Relaxed structures: PdNiGeSi

A uniaxial stress strained PdNiGeSi along [100]. Positive strain is tensile. Indices refer to the conventional cell of the ordered crystal (Pm). The atoms and the rest of the lattice relaxed, so that the only stress is the imposed one.

PdNiGeSi (Pm), +0.8% uniaxial strain along [100], relaxed in PBEsol:
{"group": "Pm", "cell": {"a": 5.503, "b": 3.399, "c": 5.911, "beta": 90.45}, "sites": [["Ge", "1a", 0.3148, 0, 0.1476], ["Ge", "1b", 0.1812, 0.5, 0.6937], ["Ni", "1b", 0.5244, 0.5, 0.9431], ["Ni", "1b", 0.9915, 0.5, 0.0568], ["Pd", "1a", 0.5051, 0, 0.5652], ["Pd", "1a", 0.9887, 0, 0.431], ["Si", "1a", 0.8144, 0, 0.8507], ["Si", "1b", 0.6797, 0.5, 0.3118]]}

PdNiGeSi (Pm), +1.6% uniaxial strain along [100], relaxed in PBEsol:
{"group": "Pm", "cell": {"a": 5.547, "b": 3.354, "c": 5.939, "beta": 90.5}, "sites": [["Ge", "1a", 0.3133, 0, 0.1492], ["Ge", "1b", 0.1825, 0.5, 0.6969], ["Ni", "1b", 0.5262, 0.5, 0.9427], ["Ni", "1b", 0.9894, 0.5, 0.0573], ["Pd", "1a", 0.5057, 0, 0.5647], ["Pd", "1a", 0.9886, 0, 0.4318], ["Si", "1a", 0.8149, 0, 0.8476], ["Si", "1b", 0.6794, 0.5, 0.3098]]}

PdNiGeSi (Pm), +2.4% uniaxial strain along [100], relaxed in PBEsol:
{"group": "Pm", "cell": {"a": 5.59, "b": 3.313, "c": 5.961, "beta": 90.53}, "sites": [["Ge", "1a", 0.3121, 0, 0.1506], ["Ge", "1b", 0.1837, 0.5, 0.6996], ["Ni", "1b", 0.5276, 0.5, 0.9425], ["Ni", "1b", 0.9876, 0.5, 0.0576], ["Pd", "1a", 0.5063, 0, 0.5642], ["Pd", "1a", 0.9884, 0, 0.4324], ["Si", "1a", 0.8151, 0, 0.8449], ["Si", "1b", 0.6792, 0.5, 0.3082]]}

PdNiGeSi (Pm), +2.4% uniaxial strain along [100], other dimensions held, relaxed in PBEsol:
{"group": "Pm", "cell": {"a": 5.59, "b": 3.418, "c": 5.919, "beta": 90.45}, "sites": [["Ge", "1a", 0.3128, 0, 0.1474], ["Ge", "1b", 0.1837, 0.5, 0.6938], ["Ni", "1b", 0.5253, 0.5, 0.9439], ["Ni", "1b", 0.9883, 0.5, 0.0559], ["Pd", "1a", 0.5066, 0, 0.5651], ["Pd", "1a", 0.9886, 0, 0.4314], ["Si", "1a", 0.8138, 0, 0.8501], ["Si", "1b", 0.6809, 0.5, 0.3125]]}
